Relaxed structures: Sr2Ag6Sn

Films of Sr2Ag6Sn were cut with (10-10) or (11-20) faces. Each has the bulk's composition, and bare surfaces. Indices refer to the conventional cell of the ordered crystal (P-3m1). The in-plane lattice was held at the bulk's, and all atoms relaxed.

Sr2Ag6Sn (P-3m1), relaxed in PBEsol:
{"group": "P-3m1", "cell": {"a": 5.953, "c": 6.506}, "sites": [["Ag", "6i", 0.1765, 0.353, 0.6612], ["Sn", "1a", 0, 0, 0], ["Sr", "2d", "1/3", "2/3", 0.1483]]}

The (10-10) surface of Sr2Ag6Sn (P-3m1), 10.3 Å film, relaxed in r2SCAN:
18
Lattice="6.0448 0 0 0 6.5618 0 0 0 21.8017" pbc="T T F"
Sr 0 0.939 6.482
Ag 3.022 2.22 6.749
Ag 1.384 4.376 7.217
Ag 4.661 4.376 7.217
Sn 3.022 6.429 8.296
Ag 1.415 2.238 9.146
Ag 4.63 2.238 9.146
Sr 0 5.536 9.984
Ag 3.022 4.286 10.246
Ag 0 2.276 11.556
Sr 3.022 1.026 11.818
Ag 1.608 4.324 12.655
Ag 4.437 4.324 12.655
Sn 0 0.133 13.506
Ag 1.638 2.186 14.585
Ag 4.406 2.186 14.585
Ag 0 4.342 15.052
Sr 3.022 5.623 15.319

The (10-10) surface of Sr2Ag6Sn (P-3m1), 10.3 Å film, relaxed in PBEsol:
18
Lattice="5.9538 0 0 0 6.5056 0 0 0 21.8017" pbc="T T F"
Sr 0 0.905 6.542
Ag 2.977 2.182 6.787
Ag 1.377 4.327 7.307
Ag 4.577 4.327 7.307
Sn 2.977 6.377 8.325
Ag 1.394 2.186 9.17
Ag 4.56 2.186 9.17
Sr 0 5.491 10.011
Ag 2.977 4.237 10.229
Ag 0 2.269 11.573
Sr 2.977 1.015 11.791
Ag 1.583 4.319 12.631
Ag 4.371 4.319 12.631
Sn 0 0.128 13.477
Ag 1.6 2.179 14.495
Ag 4.354 2.179 14.495
Ag 0 4.323 15.015
Sr 2.977 5.6 15.26

The (11-20) surface of Sr2Ag6Sn (P-3m1), 11.9 Å film, relaxed in r2SCAN:
36
Lattice="6.5618 0 0 0 10.4699 0 0 0 24.7365" pbc="T T F"
Ag 2.275 0.953 6.557
Ag 4.287 9.517 6.557
Sr 5.56 1.889 7.605
Sr 1.002 8.581 7.605
Ag 2.16 3.41 7.936
Sn 0 5.235 7.933
Ag 4.402 7.06 7.936
Ag 2.167 0.891 9.282
Ag 4.395 9.579 9.282
Ag 4.359 4.321 9.449
Ag 2.203 6.149 9.449
Sn 0 0 10.849
Ag 4.338 1.852 10.755
Ag 2.224 8.618 10.755
Sr 0.967 3.495 10.903
Sr 5.595 6.975 10.903
Ag 4.299 4.261 12.279
Ag 2.263 6.209 12.279
Ag 2.263 0.974 12.457
Ag 4.299 9.496 12.457
Sr 5.595 1.74 13.834
Sr 0.967 8.73 13.834
Sn 0 5.235 13.887
Ag 2.224 3.383 13.982
Ag 4.338 7.087 13.982
Ag 2.203 0.914 15.288
Ag 4.359 9.556 15.288
Ag 4.395 4.344 15.455
Ag 2.167 6.126 15.455
Sn 0 0 16.803
Ag 4.402 1.825 16.801
Ag 2.16 8.645 16.801
Sr 1.002 3.346 17.132
Sr 5.56 7.124 17.132
Ag 4.287 4.282 18.179
Ag 2.275 6.188 18.179

The (11-20) surface of Sr2Ag6Sn (P-3m1), 11.9 Å film, relaxed in PBEsol:
36
Lattice="6.5056 0 0 0 10.3123 0 0 0 24.7365" pbc="T T F"
Ag 2.278 0.958 6.627
Ag 4.228 9.354 6.627
Sr 5.493 1.843 7.68
Sr 1.012 8.469 7.68
Ag 2.133 3.369 7.989
Sn 0 5.156 7.959
Ag 4.373 6.943 7.989
Ag 2.144 0.871 9.33
Ag 4.361 9.442 9.33
Ag 4.324 4.26 9.477
Ag 2.182 6.053 9.477
Ag 4.31 1.815 10.784
Ag 2.196 8.497 10.784
Sn 0 0 10.882
Sr 0.959 3.447 10.912
Sr 5.547 6.866 10.912
Ag 4.275 4.202 12.288
Ag 2.231 6.11 12.288
Ag 2.231 0.954 12.449
Ag 4.275 9.358 12.449
Sr 5.547 1.709 13.824
Sr 0.959 8.603 13.824
Sn 0 5.156 13.855
Ag 2.196 3.341 13.952
Ag 4.31 6.971 13.952
Ag 2.182 0.897 15.26
Ag 4.324 9.416 15.26
Ag 4.361 4.285 15.406
Ag 2.144 6.027 15.406
Ag 4.373 1.787 16.747
Ag 2.133 8.526 16.747
Sn 0 0 16.778
Sr 1.012 3.313 17.057
Sr 5.493 6.999 17.057
Ag 4.228 4.198 18.11
Ag 2.278 6.114 18.11
